Computed properties of CaZrO3 (Amm2)

CaZrO3 was derived from PbZrO3 (Amm2) by replacing Pb by Ca.

How was it computed?
PBEsol: plane-wave DFT (GPAW), gave the structure
HSE06: hybrid DFT (VASP), at the PBEsol geometry
SevenNet-l3i5: machine-learned potential, relaxed for itself

Computing times, on virtual CPUs of a shared AMD EPYC server
Method | k-points | One run
PBEsol (GPAW) | 6×6×6 | 88 s on 2 CPUs
r2SCAN (VASP) | 6×6×6 | not given
TASK (VASP) | 6×6×6 | not given
M05-2X (VASP) | 3×3×3 | not given
HSE06 (VASP) | 3×3×3 | not given
RPA@r2SCAN (VASP) | n/a | not given
HSE06+BSE (VASP) | 7×7×7 | not given
SevenNet-l3i5 | n/a | under 1 s on 1 CPU
One run is the wall time to compute the 5-atom cell from scratch, at fixed geometry with those k-points, plus any analysis of its bands, orbitals and charges, which differs between methods. The time of a method with +BSE in its name includes its semilocal bands and screening, but not the run whose gap it borrows. The RPA's time for a cell covers about twenty starts of its program, on the primitive cell and several k-meshes, which count as one run.

A machine-learned potential finds that this structure, once disturbed, distorts and gains at least 121 meV per atom. Optical values are for the mean permittivity over polarisations, from direct transitions, broadened by 0.1 eV or more, and lack excitons, local fields and phonons. They have a k-mesh of their own (16×16×16), which can leave them a few per cent off. For HSE06 they come from its own bands, often on a coarser mesh. The onset of absorption is not the band gap. In tests on known crystals, it was typically 23% too low in PBEsol and 8% too low in r2SCAN, but 9% too high with the hybrid HSE06.

Where are the atoms?
data_CaZrO3
_symmetry_space_group_name_H-M 'Amm2'
_symmetry_Int_Tables_number 38
_cell_length_a 4.056
_cell_length_b 5.726
_cell_length_c 6.003
_cell_angle_alpha 90
_cell_angle_beta 90
_cell_angle_gamma 90
loop_
_atom_site_label
_atom_site_fract_x
_atom_site_fract_y
_atom_site_fract_z
O1 0 0 0.6104
O2 0.5 0.2711 0.3583
Zr1 0.5 0 0.5666
Ca1 0 0 0.9884

What is known of its stability?
At 0 K, r2SCAN in the program VASP finds it unstable, with imaginary vibration at the zone centre (down to 90i cm⁻¹). The RPA's numerical error is about 5 meV per atom in a crystal with a clear gap and 15 in one without, or at times three times that, so it doesn't resolve smaller differences. In RPA@r2SCAN (VASP), at the PBEsol geometry and so with some strain energy, this crystal's formation energy from the elements is −3.418 eV/atom.

What does the calculation predict?
Property | PBEsol | HSE06 | SevenNet-l3i5
Band gap (eV) | 3.63 | 5.19 | n/a
Formation energy (eV/atom) | −3.267 | n/a | −3.122
Volume per atom (Å³) | 13.94 | n/a | 14.73
Onset of strong absorption (10 per μm), in eV | 4.66 | 6.29 | n/a

In PBEsol the gap is indirect; the valence edge is mainly O p; the conduction edge is mainly Zr d. M05-2X typically makes a semiconductor's gap 2.1 eV too wide. The hybrid M05-2X in the program VASP disagrees on the band gap, giving 8.20 eV. Excitons were added by the Bethe-Salpeter equation (HSE06+BSE, in VASP), on r2SCAN bands moved rigidly to the gap of HSE06. In tests, such excitons' binding energies lay 10 to 90% above those of published calculations. The ions are held still. In a polar crystal their screening weakens the real binding, at times severalfold if it is well under 1 eV. The equation's k-mesh and limited bands can put its refractive index 5% off, or 10% near the absorption edge. HSE06's gap is often 1 to 3 eV too narrow in a wide-gap crystal, and about 1 eV in a thin film, which puts the excitons too low by as much, and an index up to 15% too high. In HSE06+BSE, the lowest direct exciton's binding energy is 0.64 eV, the lowest bright exciton's energy is 5.04 eV and the mean refractive index at 589 nm is 2.08. The binding energy counts from the smallest direct gap, and that exciton is dark or weak.

What has been measured?
A sample of this composition has been made, with a cell that fits Pnma (quoted by Alay-e-Abbas et al., 2017).